Crystal record: TiPt2CoSi4 (Pm)

This crystal was derived from TiPt2NiSi4 (Pm; itself made from NiSi by substitution) by replacing Ni by Co.

The geometry is from PBE (Quantum ESPRESSO, 45 Ry cutoff) under symmetry constraints. Single-point runs followed with r2SCAN+rVV10 (VASP). Values from the machine-learned potential MACE-MPA-0 follow a separate relaxation.

Computing times, on virtual CPUs of a shared server
Method | k-points | One run
PBE (Quantum ESPRESSO) | 7×11×7 | 4.2 min on 8 CPUs
r2SCAN+rVV10 (VASP) | 7×11×7 | not given
MACE-MPA-0 | n/a | under 1 s on 1 CPU
One run is the wall time to compute the 8-atom cell from scratch, at fixed geometry with those k-points, plus any analysis of its bands, orbitals and charges, which differs between methods.

A machine-learned potential finds that this structure, once disturbed, distorts and gains at least 7 meV per atom. The density of states is a broadened average over interpolated bands, and can be 20% or more from the value at the Fermi level itself. The properties listed below are for a state with no moment on Co.

The crystal is monoclinic (Pm). Its primitive cell in fractional coordinates:
a, b, c = 5.455, 3.489, 6.151 Å; α, β, γ = 90°, 90.16°, 90°
Si 0.8268 0.5 0.5611
Si 0.1978 0 0.3996
Si 0.337 0.5 0.9519
Si 0.6488 0 0.0922
Ti 0.5086 0 0.6945
Co 0.4941 0.5 0.3237
Pt 0.0009 0 0.7848
Pt 0.986 0.5 0.1924

At 0 K, MACE-MPA-0 finds no imaginary vibration in a supercell of 16 atoms.

Property | PBE | MACE-MPA-0 | r2SCAN+rVV10
Formation energy (eV/atom) | −0.537 | −0.574 | n/a
Volume per atom (Å³) | 14.63 | 14.47 | n/a
Bulk modulus (GPa) | n/a | 164 | n/a
Density of states at E_F (states/eV per atom) | 0.39 | n/a | 0.30

It has no band gap in PBE.